Crystal record: SrCaIr3Rh (R-3m)

This crystal was derived from Sr2Ir3Rh (R-3m) by replacing 50% of the Sr by Ca in an ordered pattern, then rearranging the Ca and Sr atoms into a pattern of space group R-3m.

VASP relaxed the cell in r2SCAN, with PBE PAW potentials (Ca_sv, Sr_sv, Rh_pv, Ir), a 450 eV cutoff, Gaussian smearing of 0.1 eV. A copy was also relaxed with PBEsol (VASP) and the machine-learned potential PET-OMat-S.

Computing times, on virtual CPUs of a shared Intel Xeon server
Method | k-points | One run
r2SCAN (VASP) | 7×7×7 | not given
r2SCAN (GPAW) | 7×7×7 | 16 min on 8 CPUs
PBEsol (VASP) | 7×7×7 | not given
mBEEF (VASP) | 7×7×7 | not given
PET-OMat-S | n/a | under 1 s on 1 CPU
One run is the wall time to compute the 12-atom cell from scratch, at fixed geometry with those k-points, plus any analysis of its bands, orbitals and charges, which differs between methods.

The density of states is a broadened average over interpolated bands, and can be 20% or more from the value at the Fermi level itself. The k-mesh alone can make changes of about 3% in the density of states, so its trend here is hardly resolved.

The crystal is trigonal (R-3m). Its primitive cell in extended XYZ format, in Å:
12
Lattice="2.6717 4.6275 0 2.6717 -4.6275 0 0 -3.085 -8.9569" pbc="T T T"
Ca 2.672 1.542 -3.886
Ca 2.672 1.542 -0.592
Sr 2.672 -4.627 -8.406
Sr 2.672 -4.627 -5.03
Rh 2.672 -4.627 -0.009
Rh 2.672 -1.542 -4.469
Ir 2.672 0 -6.718
Ir 2.672 -3.085 -2.239
Ir 1.336 -2.314 -6.718
Ir 4.008 -0.771 -2.239
Ir 4.008 -2.314 -6.718
Ir 1.336 -0.771 -2.239

At 0 K, PET-OMat-S finds no imaginary vibration in a supercell of 48 atoms. In r2SCAN another ordering, of space group R-3m, lies 7 meV/atom lower.

Method | Formation energy (eV/atom) | Volume per atom (Å³) | Bulk modulus (GPa) | Density of states within 0.4 eV of E_F (states/eV per atom)
r2SCAN | −0.414 | 18.46 | n/a | 0.90
PBEsol | −0.310 | 18.03 | n/a | 0.99
PET-OMat-S | −0.347 | 18.77 | 142 | n/a

It has no band gap in r2SCAN, and the states at the Fermi level are mainly Ir d and Rh d.